Relaxed structures from a DFT study of K on In's site in In2O3 (Ia-3)

They can include metastable forms and reference structures, such as a clean host or a free molecule. Learned potentials proposed many of the starting structures, and made any amorphous part.

A periodic cell (In31KO48, charge -2), relaxed in r2SCAN:
80
Lattice="0 0 -10.1568 0 10.1568 0 10.1568 0 0" pbc="T T T"
In 7.606 7.271 -10.129
In 2.545 7.947 -10.12
O 3.618 1.328 -9.176
O 6.471 3.729 -9.203
O 1.421 6.356 -9.199
O 8.537 8.684 -8.964
O 0.982 3.618 -8.83
O 6.035 6.462 -8.799
O 4.185 8.72 -8.821
O 6.356 0.96 -8.737
O 8.958 1.621 -8.685
O 3.736 4.101 -8.739
O 8.817 5.971 -8.723
O 1.472 8.96 -8.539
In 5.063 2.521 -7.976
In 10.117 7.61 -7.952
In 7.948 0.039 -7.613
In 7.268 5.043 -7.625
In 2.182 5.064 -7.638
In 2.885 10.126 -7.609
In 10.125 2.55 -7.272
In 5.111 7.621 -7.273
O 1.328 0.983 -6.541
O 8.795 4.121 -6.464
O 3.741 6.035 -6.519
O 6.426 9.2 -6.475
O 4.1 1.42 -6.423
O 6.034 3.64 -6.417
O 0.955 6.472 -6.43
O 9.195 8.733 -6.36
O 1.419 3.737 -6.058
O 8.719 1.338 -5.973
O 6.514 6.414 -6.038
O 3.694 8.796 -6.038
In 5.077 0 -5.081
In 2.52 2.183 -5.095
In 5.077 5.078 -5.082
In 10.155 5.079 -5.081
In 2.534 7.27 -5.116
In 7.634 7.972 -5.067
In -0.001 10.155 -5.082
In 7.621 2.886 -5.046
O 1.435 8.818 -4.188
O 6.461 1.36 -4.123
O 3.639 3.742 -4.124
O 8.735 6.42 -4.103
O 0.959 1.422 -3.802
O 3.728 0.956 -3.686
O 9.2 3.684 -3.732
O 1.359 6.036 -3.697
O 4.12 6.516 -3.745
O 6.054 8.736 -3.739
O 6.413 4.121 -3.644
O 8.827 9.172 -3.621
In 5.043 2.535 -2.89
In 0.03 7.606 -2.888
In 7.27 0.03 -2.552
In 2.886 5.113 -2.538
In 7.971 5.091 -2.524
In 2.207 10.116 -2.55
In 0.038 2.546 -2.211
In 5.09 7.635 -2.187
O 8.684 1.194 -1.621
O 1.193 8.538 -1.474
O 4.119 3.694 -1.363
O 1.338 4.185 -1.439
O 6.418 6.055 -1.423
O 3.798 9.196 -1.425
O 5.969 1.436 -1.342
O 9.172 6.537 -1.331
O 1.62 1.474 -1.199
O 8.733 3.799 -0.963
O 3.683 6.427 -0.959
O 6.536 8.828 -0.986
K 0.002 0.003 0.001
In 5.077 -0.001 -0.004
In 7.609 2.208 -0.042
In 2.549 2.887 -0.032
In 5.077 5.078 -0.003
In 10.156 5.078 -0.002

A periodic cell (In31KO48), relaxed in r2SCAN:
80
Lattice="0 0 -10.1568 0 10.1568 0 10.1568 0 0" pbc="T T T"
In 10.127 5.007 -10.154
In 5.128 5.089 -10.153
In 7.558 2.224 -10.065
In 7.622 7.323 -10.131
In 2.73 7.81 -9.902
K 0.451 0.396 -9.659
O 3.607 1.326 -9.183
O 6.468 3.756 -9.166
O 1.411 6.303 -9.228
O 8.678 8.776 -9.103
O 0.976 3.579 -8.817
O 8.803 5.965 -8.762
O 6.054 6.494 -8.795
O 4.285 8.75 -8.78
O 6.318 0.947 -8.735
O 3.749 4.129 -8.723
O 8.882 1.689 -8.621
O 1.61 8.815 -8.464
In 10.119 7.577 -7.988
In 5.054 2.531 -7.947
In 7.94 0.005 -7.64
In 2.17 5.047 -7.603
In 7.27 5.055 -7.602
In 2.96 10.112 -7.562
In 10.107 2.582 -7.207
In 5.107 7.594 -7.227
O 1.335 0.96 -6.592
O 3.721 6.033 -6.499
O 6.418 9.189 -6.491
O 4.126 1.408 -6.397
O 6.037 3.628 -6.406
O 8.794 4.149 -6.436
O 0.948 6.471 -6.414
O 9.198 8.706 -6.434
O 8.725 1.326 -5.986
O 1.418 3.738 -6.024
O 6.489 6.38 -6.035
O 3.682 8.788 -5.98
In 2.555 2.186 -5.114
In 7.624 2.871 -5.055
In 5.064 5.052 -5.072
In 2.511 7.262 -5.08
In 7.597 7.932 -5.137
In 0.002 10.13 -5.136
In 5.106 10.142 -5.056
In 10.153 5.094 -5.045
O 6.514 1.328 -4.083
O 3.646 3.72 -4.102
O 8.684 6.4 -4.1
O 1.408 8.789 -4.03
O 0.971 1.434 -3.885
O 8.716 9.164 -3.824
O 9.211 3.652 -3.717
O 4.091 6.482 -3.732
O 6.012 8.687 -3.735
O 3.779 0.953 -3.647
O 6.423 4.102 -3.645
O 1.31 6.091 -3.621
In 5.098 2.53 -2.88
In 10.025 7.673 -2.929
In 2.162 0.07 -2.586
In 7.294 10.085 -2.58
In 2.879 5.087 -2.547
In 7.973 5.053 -2.527
In 0.14 2.547 -2.263
In 5.05 7.603 -2.197
O 9.227 0.56 -1.68
O 0.078 9.585 -1.722
O 6.197 1.408 -1.356
O 4.189 3.687 -1.354
O 1.342 4.207 -1.423
O 6.466 6.064 -1.415
O 1.739 1.583 -1.254
O 9.229 6.522 -1.336
O 3.517 9.105 -1.349
O 8.754 3.576 -1.023
O 6.432 8.823 -0.999
O 3.694 6.396 -0.948
In 5.041 0.023 -0.033
In 2.602 2.963 -0.018

A periodic cell (In31KO48, atomic moments summing to 1.7 μB), relaxed in r2SCAN:
80
Lattice="0 0 -10.1568 0 10.1568 0 10.1568 0 0" pbc="T T T"
In 7.595 7.261 -10.121
In 2.583 7.914 -10.105
O 3.606 1.316 -9.193
O 6.464 3.734 -9.199
O 1.423 6.35 -9.189
O 8.524 8.687 -8.924
O 0.964 3.6 -8.842
O 6.036 6.464 -8.799
O 4.183 8.727 -8.823
O 6.355 0.97 -8.735
O 8.916 1.63 -8.693
O 3.722 4.096 -8.745
O 8.819 5.975 -8.729
O 1.468 8.921 -8.53
In 5.048 2.541 -7.966
In 10.104 7.575 -7.92
In 7.919 0.043 -7.576
In 2.19 5.049 -7.619
In 7.265 5.046 -7.614
In 2.895 10.119 -7.597
In 10.117 2.561 -7.26
In 5.111 7.611 -7.267
O 1.315 0.967 -6.554
O 8.795 4.118 -6.467
O 3.741 6.033 -6.52
O 6.422 9.196 -6.469
O 4.094 1.415 -6.434
O 6.032 3.64 -6.417
O 0.959 6.467 -6.425
O 9.188 8.731 -6.352
O 1.413 3.726 -6.063
O 8.724 1.335 -5.979
O 6.517 6.415 -6.035
O 3.692 8.796 -6.041
In 5.078 0 -5.081
In 10.155 0 -5.078
In 2.538 2.193 -5.109
In 5.078 5.079 -5.081
In 10.155 5.078 -5.081
In 2.544 7.266 -5.115
In 7.619 7.964 -5.052
In 7.61 2.891 -5.048
O 1.431 8.821 -4.184
O 6.463 1.36 -4.121
O 3.639 3.743 -4.127
O 8.742 6.431 -4.098
O 0.969 1.426 -3.804
O 3.734 0.959 -3.693
O 9.195 3.69 -3.737
O 1.359 6.038 -3.696
O 4.122 6.517 -3.745
O 6.061 8.742 -3.728
O 6.413 4.124 -3.642
O 8.839 9.188 -3.604
In 5.044 2.546 -2.895
In 0.037 7.595 -2.902
In 7.26 0.037 -2.564
In 2.24 10.106 -2.586
In 2.889 5.111 -2.548
In 7.965 5.108 -2.542
In 0.043 2.582 -2.239
In 5.107 7.617 -2.197
O 8.683 1.235 -1.631
O 1.241 8.522 -1.472
O 4.119 3.693 -1.363
O 1.335 4.18 -1.433
O 6.432 6.062 -1.417
O 3.803 9.186 -1.425
O 5.971 1.429 -1.339
O 9.19 6.558 -1.32
O 1.625 1.464 -1.234
O 8.729 3.811 -0.971
O 3.69 6.423 -0.964
O 6.549 8.84 -0.97
In 7.573 2.244 -0.058
In 5.079 -0.001 -0.003
In 2.561 2.898 -0.041
In 5.078 5.079 -0.003
In 10.155 5.079 -0.003
K 10.147 10.143 -0.007

A periodic cell (In31KO48, charge +2), relaxed in r2SCAN:
80
Lattice="0 0 -10.1568 0 10.1568 0 10.1568 0 0" pbc="T T T"
In 7.534 7.219 -10.125
In 2.855 7.734 -10.074
O 1.712 9.553 -9.834
O 3.645 1.327 -9.176
O 6.512 3.707 -9.229
O 1.409 6.57 -9.174
O 0.988 3.688 -8.858
O 8.459 8.593 -8.885
O 6.406 0.971 -8.759
O 9.101 1.446 -8.845
O 3.735 4.103 -8.766
O 8.806 5.929 -8.786
O 5.963 6.442 -8.836
O 4.109 8.743 -8.747
O 1.126 9.421 -8.576
In 5.097 2.545 -7.994
In 9.977 7.517 -7.889
In 7.97 0.031 -7.619
In 2.941 0.061 -7.552
In 7.258 5.035 -7.645
In 2.218 5.065 -7.627
In 10.14 2.513 -7.35
In 5.117 7.598 -7.247
O 1.349 0.948 -6.458
O 8.815 4.084 -6.545
O 3.733 6.063 -6.518
O 6.421 9.195 -6.508
O 4.132 1.461 -6.431
O 6.047 3.651 -6.447
O 0.967 6.5 -6.434
O 9.256 8.741 -6.299
O 1.425 3.717 -6.115
O 6.527 6.415 -6.072
O 8.756 1.333 -6.037
O 3.622 8.83 -6.017
In 10.154 5.023 -5.15
In 5.103 0.019 -5.127
In 2.555 2.23 -5.122
In 7.628 2.883 -5.107
In 5.093 5.074 -5.118
In 2.55 7.271 -5.071
In 7.609 7.975 -5.096
In 10.145 0.038 -5.002
O 6.48 1.362 -4.178
O 3.664 3.742 -4.16
O 8.689 6.372 -4.168
O 9.204 3.674 -3.783
O 4.114 6.485 -3.761
O 6.043 8.736 -3.776
O 1.441 8.79 -3.841
O 3.794 0.992 -3.712
O 1.024 1.458 -3.734
O 6.422 4.116 -3.681
O 1.344 5.998 -3.717
O 8.831 9.172 -3.569
In 10.097 7.494 -3.06
In 5.103 2.561 -2.922
In 7.176 0.044 -2.61
In 2.342 0.103 -2.581
In 2.886 5.016 -2.602
In 7.968 5.063 -2.577
In 5.137 7.574 -2.265
In 10.133 2.581 -2.229
O 8.566 1.317 -1.755
O 5.924 1.393 -1.354
O 4.088 3.609 -1.38
O 1.351 4.084 -1.45
O 6.471 6.035 -1.448
O 3.656 9.062 -1.433
O 9.326 6.716 -1.309
O 1.448 1.271 -1.063
O 8.744 3.867 -0.983
O 3.732 6.305 -1.043
O 6.477 8.813 -0.992
K 9.644 9.652 -0.607
In 7.622 2.213 -0.07
In 5.12 4.974 -0.055
In 2.534 2.85 -0.011
In 0.03 5.109 -0.04
In 5.07 10.155 0

A periodic cell (In31KO48, charge +2, atomic moments summing to 3.5 μB), relaxed in r2SCAN:
80
Lattice="0 0 -10.1568 0 10.1568 0 10.1568 0 0" pbc="T T T"
K 0.001 10.155 -10.153
In 7.585 7.242 -10.13
In 2.604 7.901 -10.115
O 3.615 1.318 -9.198
O 6.465 3.746 -9.189
O 1.425 6.367 -9.179
O 8.535 8.696 -8.927
O 0.957 3.605 -8.843
O 6.032 6.472 -8.8
O 4.166 8.732 -8.819
O 6.373 0.986 -8.733
O 8.921 1.621 -8.696
O 3.72 4.101 -8.744
O 8.816 5.991 -8.735
O 1.462 8.927 -8.542
In 5.044 2.557 -7.954
In 10.112 7.549 -7.905
In 2.203 5.046 -7.606
In 7.259 5.058 -7.605
In 2.912 10.127 -7.589
In 7.894 0.047 -7.549
In 5.096 7.602 -7.262
In 10.127 2.573 -7.245
O 1.314 0.958 -6.552
O 8.797 4.125 -6.473
O 3.741 6.034 -6.517
O 6.409 9.187 -6.469
O 4.1 1.415 -6.434
O 6.033 3.644 -6.416
O 0.969 6.467 -6.416
O 9.171 8.729 -6.376
O 1.415 3.724 -6.057
O 8.729 1.34 -5.996
O 6.511 6.414 -6.037
O 3.684 8.798 -6.034
In 5.075 -0.001 -5.077
In 2.553 2.202 -5.111
In 7.601 2.898 -5.06
In -0.001 5.079 -5.08
In 5.077 5.078 -5.082
In 2.553 7.258 -5.102
In 0 10.154 -5.083
In 7.6 7.952 -5.048
O 1.425 8.814 -4.171
O 6.471 1.358 -4.126
O 3.643 3.742 -4.124
O 8.741 6.434 -4.104
O 0.98 1.425 -3.795
O 3.741 0.968 -3.688
O 9.185 3.688 -3.746
O 1.358 6.032 -3.687
O 4.12 6.513 -3.746
O 6.055 8.741 -3.724
O 6.413 4.122 -3.646
O 8.839 9.198 -3.617
In 5.056 2.552 -2.901
In 0.029 7.587 -2.912
In 7.247 0.029 -2.574
In 2.897 5.098 -2.555
In 7.952 5.112 -2.559
In 2.252 10.109 -2.607
In 0.048 2.603 -2.261
In 5.108 7.603 -2.206
O 8.694 1.228 -1.612
O 1.227 8.541 -1.465
O 4.123 3.683 -1.36
O 1.341 4.164 -1.429
O 6.431 6.056 -1.418
O 3.789 9.176 -1.428
O 5.992 1.425 -1.345
O 9.197 6.545 -1.32
O 1.609 1.46 -1.23
O 8.729 3.789 -0.988
O 3.689 6.413 -0.973
O 6.55 8.84 -0.959
In 7.547 2.263 -0.053
In 5.078 0 -0.004
In 2.57 2.905 -0.033
In 0.001 5.077 -0.005
In 5.075 5.079 -0.002

A periodic cell (In31KO48, charge +4), relaxed in r2SCAN:
80
Lattice="0 0 -10.1568 0 10.1568 0 10.1568 0 0" pbc="T T T"
In 2.574 2.875 -10.105
In 7.522 7.215 -10.118
In 2.858 7.725 -10.072
O 1.786 9.86 -10.092
O 3.692 1.354 -9.174
O 6.501 3.714 -9.224
O 1.365 6.633 -9.188
O 8.495 8.592 -8.88
O 6.404 0.956 -8.756
O 9.05 1.486 -8.806
O 0.989 3.706 -8.849
O 8.793 5.937 -8.786
O 5.949 6.465 -8.841
O 4.054 8.771 -8.752
O 1.175 9.876 -8.83
O 3.738 4.127 -8.743
In 5.109 2.55 -7.973
In 9.969 7.505 -7.864
In 7.968 0.034 -7.611
In 7.239 5.049 -7.642
In 2.213 5.081 -7.614
In 2.935 0.083 -7.531
In 10.15 2.51 -7.334
In 5.095 7.612 -7.253
O 8.809 4.082 -6.569
O 3.725 6.069 -6.519
O 6.426 9.199 -6.522
O 1.342 0.933 -6.403
O 4.128 1.474 -6.421
O 6.041 3.664 -6.441
O 0.967 6.502 -6.429
O 9.257 8.755 -6.301
O 1.421 3.707 -6.111
O 6.506 6.425 -6.08
O 8.757 1.332 -6.022
O 3.628 8.836 -6.013
In 10.14 5.018 -5.166
In 5.116 0.027 -5.138
In 2.549 2.235 -5.095
In 7.606 2.894 -5.13
In 5.082 5.082 -5.114
In 2.559 7.261 -5.067
In 7.595 7.97 -5.102
In 10.146 0.038 -4.968
O 6.502 1.364 -4.17
O 8.679 6.368 -4.194
O 3.663 3.738 -4.144
O 1.427 8.752 -3.868
O 9.166 3.68 -3.818
O 4.101 6.475 -3.759
O 6.046 8.745 -3.776
O 3.819 1.001 -3.719
O 6.411 4.121 -3.683
O 1.333 5.953 -3.71
O 1.054 1.415 -3.6
O 8.829 9.164 -3.569
In 10.093 7.456 -3.078
In 5.115 2.568 -2.925
In 2.406 0.01 -2.656
In 7.192 0.041 -2.608
In 2.867 4.986 -2.594
In 7.945 5.087 -2.592
In 10.046 2.604 -2.283
In 5.135 7.56 -2.279
O 8.618 1.255 -1.68
O 5.948 1.398 -1.358
O 4.09 3.582 -1.362
O 1.352 3.92 -1.429
O 6.459 6.043 -1.447
O 3.682 9.024 -1.445
O 9.314 6.681 -1.324
O 8.726 3.864 -1.002
O 3.7 6.269 -1.048
O 6.499 8.818 -0.988
O 1.56 0.926 -0.765
K 9.629 9.484 -0.666
In 7.613 2.223 -0.057
In 5.119 4.987 -0.052
In 0.019 5.099 -0.045
In 5.079 10.145 -0.006

A periodic cell (In31KO48, charge -1, atomic moments summing to 0.9 μB), relaxed in r2SCAN:
80
Lattice="0 0 -10.1568 0 10.1568 0 10.1568 0 0" pbc="T T T"
In 7.6 7.266 -10.134
In 2.56 7.934 -10.122
O 3.619 1.327 -9.181
O 6.471 3.733 -9.198
O 1.42 6.359 -9.195
O 8.549 8.688 -8.966
O 0.977 3.617 -8.832
O 6.035 6.47 -8.801
O 4.175 8.724 -8.82
O 6.361 0.964 -8.739
O 8.957 1.609 -8.689
O 3.734 4.101 -8.739
O 8.815 5.982 -8.726
O 1.471 8.96 -8.55
In 5.061 2.529 -7.969
In 10.121 7.595 -7.939
In 7.936 0.034 -7.598
In 7.265 5.05 -7.619
In 2.188 5.061 -7.63
In 2.89 10.13 -7.603
In 10.128 2.556 -7.267
In 5.106 7.616 -7.268
O 1.325 0.979 -6.54
O 8.797 4.121 -6.471
O 3.741 6.035 -6.517
O 6.422 9.195 -6.476
O 4.1 1.42 -6.424
O 6.035 3.642 -6.417
O 0.96 6.472 -6.425
O 9.191 8.734 -6.365
O 1.418 3.735 -6.057
O 8.722 1.339 -5.985
O 6.514 6.414 -6.038
O 3.686 8.798 -6.038
In -0.001 -0.001 -5.082
In 5.078 0 -5.081
In 2.527 2.19 -5.097
In 7.616 2.89 -5.052
In 5.077 5.078 -5.081
In 10.156 5.078 -5.081
In 2.539 7.266 -5.109
In 7.627 7.967 -5.064
O 1.433 8.816 -4.177
O 6.469 1.358 -4.123
O 3.641 3.742 -4.124
O 8.736 6.422 -4.104
O 0.962 1.421 -3.797
O 3.732 0.961 -3.686
O 9.194 3.684 -3.736
O 1.357 6.036 -3.689
O 4.12 6.514 -3.745
O 6.054 8.737 -3.738
O 6.413 4.121 -3.644
O 8.829 9.178 -3.622
In 5.048 2.54 -2.894
In 0.025 7.601 -2.894
In 7.266 0.025 -2.558
In 2.218 10.121 -2.565
In 2.889 5.106 -2.543
In 7.966 5.096 -2.532
In 0.032 2.56 -2.223
In 5.094 7.627 -2.193
O 8.685 1.194 -1.609
O 1.195 8.549 -1.471
O 4.12 3.687 -1.361
O 1.338 4.173 -1.436
O 6.421 6.055 -1.422
O 3.792 9.191 -1.424
O 5.98 1.432 -1.343
O 9.178 6.538 -1.329
O 1.607 1.47 -1.198
O 8.733 3.796 -0.967
O 3.683 6.423 -0.964
O 6.534 8.83 -0.981
K 0.001 0.002 0.001
In 5.076 0 -0.004
In 7.594 2.221 -0.041
In 2.554 2.892 -0.028
In 5.077 5.078 -0.002
In 10.155 5.077 -0.003

A periodic cell (In31KO48, charge +3, atomic moments summing to 0.8 μB), relaxed in r2SCAN:
80
Lattice="0 0 -10.1568 0 10.1568 0 10.1568 0 0" pbc="T T T"
In 2.589 2.874 -10.113
In 7.528 7.215 -10.11
In 2.848 7.759 -10.076
O 1.79 9.874 -10.102
O 3.728 1.357 -9.173
O 6.5 3.721 -9.227
O 1.369 6.638 -9.198
O 8.5 8.604 -8.897
O 6.481 0.988 -8.751
O 9.033 1.511 -8.821
O 0.983 3.68 -8.842
O 8.799 5.924 -8.792
O 5.95 6.464 -8.832
O 4.069 8.775 -8.754
O 1.17 9.923 -8.831
O 3.736 4.13 -8.738
In 5.114 2.556 -7.97
In 9.962 7.506 -7.875
In 7.25 5.049 -7.642
In 2.21 5.084 -7.618
In 7.956 10.116 -7.58
In 2.925 0.091 -7.545
In 0.026 2.527 -7.279
In 5.083 7.601 -7.245
O 8.816 4.076 -6.565
O 3.722 6.064 -6.511
O 6.397 9.177 -6.509
O 1.34 0.943 -6.39
O 4.13 1.47 -6.423
O 6.045 3.666 -6.442
O 0.963 6.495 -6.435
O 9.249 8.728 -6.288
O 8.753 1.323 -6.072
O 1.441 3.722 -6.09
O 6.51 6.416 -6.077
O 3.606 8.838 -6.02
In 10.14 5.022 -5.161
In 5.105 0.019 -5.129
In 2.555 2.226 -5.085
In 7.604 2.881 -5.134
In 5.082 5.08 -5.109
In 2.554 7.256 -5.068
In 7.586 7.964 -5.087
In 10.136 0.028 -4.977
O 6.5 1.356 -4.174
O 8.677 6.36 -4.189
O 3.661 3.739 -4.143
O 1.431 8.751 -3.863
O 9.166 3.668 -3.824
O 4.1 6.477 -3.754
O 6.039 8.738 -3.77
O 3.811 0.995 -3.712
O 6.412 4.117 -3.684
O 1.333 5.954 -3.706
O 1.041 1.412 -3.609
O 8.833 9.156 -3.563
In 10.093 7.456 -3.085
In 5.107 2.566 -2.926
In 2.392 0.02 -2.644
In 7.19 0.039 -2.606
In 2.87 4.991 -2.584
In 7.942 5.085 -2.594
In 10.048 2.597 -2.279
In 5.135 7.561 -2.268
O 8.627 1.244 -1.663
O 3.685 9.036 -1.451
O 5.932 1.387 -1.371
O 4.096 3.601 -1.363
O 1.35 3.923 -1.429
O 6.46 6.041 -1.44
O 9.322 6.679 -1.328
O 8.719 3.871 -1.014
O 3.692 6.289 -1.036
O 6.493 8.812 -0.982
O 1.573 0.954 -0.774
K 9.661 9.455 -0.692
In 7.554 2.255 -0.144
In 5.108 4.999 -0.048
In 0.018 5.088 -0.045
In 5.098 10.15 -0.001

A periodic cell (In31KO48, charge -2), relaxed in r2SCAN:
80
Lattice="0 0 -10.1568 0 10.1568 0 10.1568 0 0" pbc="T T T"
In 7.598 2.181 -10.153
In 5.075 10.124 -10.151
In 5.063 5.094 -10.142
In 2.532 7.96 -10.144
O 3.837 1.48 -9.385
O 6.505 3.733 -9.201
O 1.428 6.363 -9.205
O 8.645 8.809 -9.192
O 4.255 8.515 -8.995
O 1.201 9.066 -8.861
O 9.18 1.43 -8.821
O 0.962 3.632 -8.821
O 6.085 6.457 -8.796
O 6.435 0.956 -8.731
O 3.729 4.144 -8.732
O 8.825 6.031 -8.744
In 5.066 2.528 -7.963
In 10.14 7.612 -7.98
In 7.956 0 -7.62
In 2.186 5.078 -7.621
In 7.281 5.077 -7.62
K 2.913 10.152 -7.615
In 10.14 2.545 -7.261
In 5.067 7.626 -7.277
O 8.825 4.124 -6.496
O 3.73 6.009 -6.508
O 6.435 9.2 -6.509
O 1.2 1.092 -6.38
O 6.083 3.697 -6.444
O 0.963 6.524 -6.419
O 9.18 8.726 -6.42
O 4.255 1.64 -6.244
O 8.645 1.346 -6.048
O 1.43 3.794 -6.034
O 6.506 6.421 -6.04
O 3.845 8.67 -5.85
In 5.076 0.032 -5.088
In 10.129 0.029 -5.075
In 2.532 2.195 -5.096
In 7.591 2.893 -5.082
In 0.002 5.092 -5.079
In 5.063 5.061 -5.097
In 2.558 7.272 -5.067
In 7.599 7.975 -5.089
O 6.512 1.351 -4.083
O 3.635 3.742 -4.095
O 8.721 6.425 -4.114
O 1.404 8.82 -4.134
O 0.956 1.434 -3.69
O 9.179 3.661 -3.734
O 6.409 4.113 -3.654
O 4.126 6.464 -3.722
O 6.065 8.739 -3.727
O 8.809 9.196 -3.66
O 3.723 0.976 -3.621
O 1.339 6.052 -3.649
In 5.062 2.53 -2.878
In 10.148 7.623 -2.905
In 2.18 0 -2.542
In 2.887 5.078 -2.541
In 7.95 5.078 -2.542
In 7.267 10.155 -2.541
In 10.147 2.533 -2.179
In 5.062 7.625 -2.205
O 3.723 9.18 -1.462
O 8.808 0.96 -1.424
O 6.064 1.416 -1.356
O 4.125 3.689 -1.359
O 1.338 4.103 -1.434
O 6.41 6.042 -1.429
O 0.956 8.722 -1.394
O 9.18 6.496 -1.35
O 1.404 1.336 -0.951
O 8.721 3.732 -0.97
O 3.636 6.413 -0.988
O 6.511 8.804 -0.999
In 2.557 2.883 -0.015
In 0.003 5.064 -0.005
In 7.59 7.263 -0.002
In 10.128 10.128 -0.009

A periodic cell (In31KO48), relaxed in r2SCAN:
80
Lattice="0 0 -10.1568 0 10.1568 0 10.1568 0 0" pbc="T T T"
In 5.103 5.086 -10.146
In 7.61 7.272 -10.146
O 3.835 1.492 -9.412
O 6.504 3.744 -9.193
O 8.74 8.804 -9.193
O 1.395 6.582 -9.141
O 4.21 8.504 -9.008
O 9.087 1.491 -8.872
O 0.974 3.703 -8.843
O 6.088 6.481 -8.793
O 6.413 0.953 -8.727
O 3.724 4.166 -8.745
O 8.828 6.027 -8.734
O 0.861 9.651 -8.182
In 5.063 2.546 -7.971
In 10.067 7.585 -7.872
K 3.115 0.003 -7.616
In 7.942 0 -7.618
In 2.196 5.079 -7.619
In 7.276 5.078 -7.618
In 10.067 2.571 -7.365
In 5.062 7.612 -7.266
O 0.854 0.502 -7.059
O 8.829 4.13 -6.503
O 3.723 5.991 -6.491
O 6.413 9.204 -6.509
O 6.089 3.676 -6.443
O 0.974 6.453 -6.393
O 9.087 8.666 -6.365
O 4.215 1.657 -6.225
O 1.396 3.573 -6.096
O 8.741 1.352 -6.043
O 6.504 6.413 -6.043
O 3.835 8.665 -5.825
In 5.088 0.024 -5.067
In 7.611 2.884 -5.09
In 0.011 5.048 -5.066
In 5.102 5.07 -5.09
In 10.086 10.089 -5.076
In 2.639 2.257 -5.008
In 2.578 7.249 -5.036
In 7.567 7.933 -5.04
O 6.532 1.345 -4.101
O 3.679 3.782 -4.079
O 8.747 6.406 -4.094
O 1.404 8.806 -4.072
O 0.991 1.404 -3.874
O 9.206 3.637 -3.75
O 6.446 4.112 -3.66
O 4.154 6.468 -3.716
O 6.076 8.748 -3.716
O 3.752 0.997 -3.587
O 1.351 6.034 -3.643
O 8.825 9.158 -3.607
In 5.12 2.552 -2.866
In 0.012 7.612 -2.852
In 2.208 0 -2.539
In 7.279 0 -2.539
In 2.916 5.078 -2.54
In 7.974 5.077 -2.54
In 0.011 2.544 -2.228
In 5.12 7.604 -2.212
O 8.825 0.997 -1.472
O 3.752 9.159 -1.492
O 6.076 1.408 -1.363
O 4.153 3.688 -1.364
O 1.351 4.122 -1.437
O 6.447 6.044 -1.421
O 9.205 6.519 -1.331
O 0.991 8.751 -1.206
O 1.404 1.35 -1.006
O 8.748 3.75 -0.986
O 3.68 6.374 -1.001
O 6.532 8.811 -0.978
In 2.639 7.898 -0.071
In 10.086 0.067 -0.004
In 7.566 2.223 -0.04
In 2.578 2.908 -0.043
In 0.01 5.107 -0.014
In 5.088 10.132 -0.012

A periodic cell (In31KO48, charge +2), relaxed in r2SCAN:
80
Lattice="0 0 -10.1568 0 10.1568 0 10.1568 0 0" pbc="T T T"
In 2.538 7.949 -10.104
In 5.112 10.142 -10.127
O 3.939 1.579 -9.504
O 6.529 3.752 -9.212
O 1.427 6.354 -9.191
O 8.626 8.793 -9.171
O 1.005 3.617 -8.869
O 6.064 6.504 -8.867
O 1.155 9.037 -8.874
O 9.226 1.393 -8.832
O 8.816 6.006 -8.754
O 4.099 8.732 -8.813
O 6.475 0.977 -8.699
O 3.756 4.17 -8.729
In 5.1 2.557 -7.99
In 10.112 7.56 -7.973
K 2.358 0.688 -7.944
In 7.241 5.1 -7.659
In 2.217 5.066 -7.647
In 7.965 10.13 -7.616
In 9.969 2.723 -7.409
In 5.108 7.638 -7.393
O 8.768 4.167 -6.493
O 3.721 6.201 -6.525
O 6.331 9.197 -6.498
O 6.062 3.689 -6.436
O 0.938 6.398 -6.416
O 9.172 8.727 -6.381
O 4.139 1.615 -6.326
O 8.913 1.355 -6.081
O 1.385 3.517 -6.127
O 6.476 6.45 -6.099
O 3.331 9.065 -5.877
O 2.274 9.959 -5.672
In 5.12 0.144 -5.103
In 7.624 2.9 -5.092
In 10.144 5.021 -5.054
In 5.086 5.127 -5.102
In 2.461 7.17 -5.058
In 7.55 7.937 -5.052
In 2.636 2.253 -4.966
In 10.037 10.094 -4.948
O 6.587 1.365 -4.128
O 3.664 3.842 -4.112
O 8.704 6.387 -4.114
O 1.394 8.754 -4.036
O 0.992 1.37 -3.826
O 4.081 6.563 -3.771
O 5.983 8.785 -3.77
O 9.197 3.613 -3.746
O 6.428 4.135 -3.691
O 3.802 1.034 -3.568
O 1.298 6.008 -3.644
O 8.757 9.122 -3.602
In 5.143 2.596 -2.856
In 10.098 7.551 -2.849
In 2.248 0.015 -2.497
In 7.944 5.049 -2.53
In 2.9 5.135 -2.528
In 7.237 10.154 -2.529
In 0.009 2.507 -2.206
In 5.053 7.651 -2.203
O 8.824 0.945 -1.457
O 1.352 4.1 -1.481
O 6.409 6.066 -1.47
O 6.101 1.436 -1.361
O 4.151 3.746 -1.399
O 0.97 8.694 -1.407
O 3.731 9.186 -1.388
O 9.173 6.47 -1.33
O 1.417 1.325 -0.978
O 8.752 3.713 -0.986
O 3.65 6.446 -0.974
O 6.49 8.818 -0.986
In 2.594 2.942 -0.115
In 10.078 10.074 -0.073
In 7.621 2.191 -0.01
In 0.02 5.061 -0.031
In 5.093 5.096 -0.025
In 7.602 7.263 -0.035
